Monoclinic Ba5Ni4CO13 from first principles

The starting structure is that of Sr5Mn4CO13 (Pm), with Mn replaced by Ni, and Sr replaced by Ba.

VASP relaxed the atoms and the lattice in PBE+U, with PBE PAW potentials (C, O, Ni_pv, Ba_sv_GW), a 520 eV cutoff, Gaussian smearing of 0.05 eV, U = 6.2 eV on Ni d and 3×6×3 k-points along the computed cell's own vectors. r2SCAN was run once at that geometry, with no U, from the same starting spins. The spins are collinear and spin–orbit coupling is left out, so no moment has an orbital part. An atom's moment is the part within a sphere round it, so the atoms' moments needn't add up to the cell's. In a test, such moments on V to Ni lay typically 0.2 to 0.4 μB from measured ordered moments. In a test, a search of spin orders like the one below ended with antiparallel spins for three in four known antiferromagnets, and with parallel ones for seven in eight ferromagnets.

Computing times, on virtual CPUs of a shared Intel Xeon server
Method | k-points | Work | Runs | Total CPU time
PBE+U (VASP) | 3×6×3 | 1 cell of 23 atoms, relaxed | 10 | 32 h
r2SCAN (VASP) | 3×6×3 | 1 cell of 23 atoms, fixed geometry | 1 | 2.9 h
A total includes any relaxation, mostly from another method's geometry, and further runs for band edges, spin states, other properties or references, whose cells and meshes can differ.

In a metal, r2SCAN tends to overstate moments. The PBE+U formation energy is against the pure elements, each relaxed by the same method but with no U on Ni. It includes the fitted corrections of Wang et al. (2021) that the Materials Project uses: −0.687 eV for each O and −2.541 eV for each Ni. In a test on known compounds, such values lay typically 0.05 eV per atom from measured enthalpies, and over 0.18 in one case of ten. It doesn't show whether the crystal is stable against other compounds.

The crystal is monoclinic (Pm). Its 23-atom cell in JSON:
{"lattice_angstrom": [[9.1338, 0.0, 0.0259], [0.0, 3.9389, 0.0], [0.007, 0.0, 9.1325]], "species": ["C", "O", "O", "O", "O", "O", "O", "O", "O", "O", "O", "O", "O", "O", "Ni", "Ni", "Ni", "Ni", "Ba", "Ba", "Ba", "Ba", "Ba"], "fractional": [[0.5061, 0.5, 0.4721], [0.1213, 0.5, 0.7986], [0.8876, 0.5, 0.1999], [0.2047, 0.5, 0.1184], [0.8042, 0.5, 0.8859], [0.3173, 0.0, 0.8914], [0.6911, 0.0, 0.104], [0.1051, 0.0, 0.3126], [0.8958, 0.0, 0.687], [0.5016, 0.5, 0.9988], [0.9979, 0.5, 0.5], [0.5794, 0.5, 0.3488], [0.3638, 0.5, 0.4678], [0.5765, 0.5, 0.5951], [0.2953, 0.5, 0.9201], [0.7083, 0.5, 0.0842], [0.0837, 0.5, 0.2939], [0.9215, 0.5, 0.7085], [0.0025, 0.0, 0.0017], [0.186, 0.0, 0.6049], [0.8112, 0.0, 0.3919], [0.3965, 0.0, 0.1898], [0.6127, 0.0, 0.8145]]}

Spin moments in μB, in the same order of atoms:
PBE+U: 0.00 −0.15 −0.17 −0.15 −0.16 −0.24 −0.24 −0.24 −0.23 −0.25 −0.24 0.00 0.00 0.00 1.56 1.58 1.56 1.56 0.00 0.00 0.00 0.00 0.00
r2SCAN: 0.00 −0.02 −0.05 −0.02 −0.04 −0.09 −0.11 −0.10 −0.09 −0.09 −0.08 0.00 0.01 0.01 1.13 1.20 1.16 1.15 0.00 0.00 0.00 0.00 0.00

Property | Method and value
Net spin moment of the 23-atom cell | PBE+U gives 4.00 μB, r2SCAN gives 4.05 μB
Formation energy | PBE+U gives −2.078 eV/atom
Volume | PBE+U gives 14.29 Å³ per atom

In PBE+U the state given has parallel spins, and no gap or one of under 0.1 eV. Its spins started with sizes of 3 μB on Ni. The crystal was first relaxed from a start with parallel spins, and two other patterns of signs were then tried at that geometry. The first state is the one given. The nearest other had antiparallel spins that don't cancel, with a net moment of 1.59 μB for this cell, and lay 86 meV per atom of Ni above it. An order that wasn't tried may lie lower. The relaxation kept the symmetry of the atoms and their starting spins. Any distortions of under 0.02 Å were then averaged out.